Relaxed structures: CdZnSn2As4

In CdZnSn2As4, a fraction x of the Sn atoms was replaced by Pb. Every composition used one cell of 8 atoms with 2 of these sites, and the atoms and the lattice relaxed.

CdZnSn2As4 (I-4), relaxed in r2SCAN (VASP):
{"group": "I-4", "cell": {"a": 5.995, "c": 11.935}, "sites": [["As", "8g", 0.2376, 0.2594, 0.6301], ["Cd", "2a", 0, 0, 0], ["Sn", "2b", 0, 0, 0.5], ["Sn", "2c", 0, 0.5, 0.25], ["Zn", "2d", 0, 0.5, 0.75]]}

CdZnSnPbAs4 (I-4), relaxed in PBEsol (VASP):
{"group": "I-4", "cell": {"a": 5.996, "c": 12.107}, "sites": [["As", "8g", 0.2314, 0.7446, 0.8671], ["Cd", "2a", 0, 0, 0], ["Pb", "2b", 0, 0, 0.5], ["Sn", "2c", 0, 0.5, 0.25], ["Zn", "2d", 0, 0.5, 0.75]]}
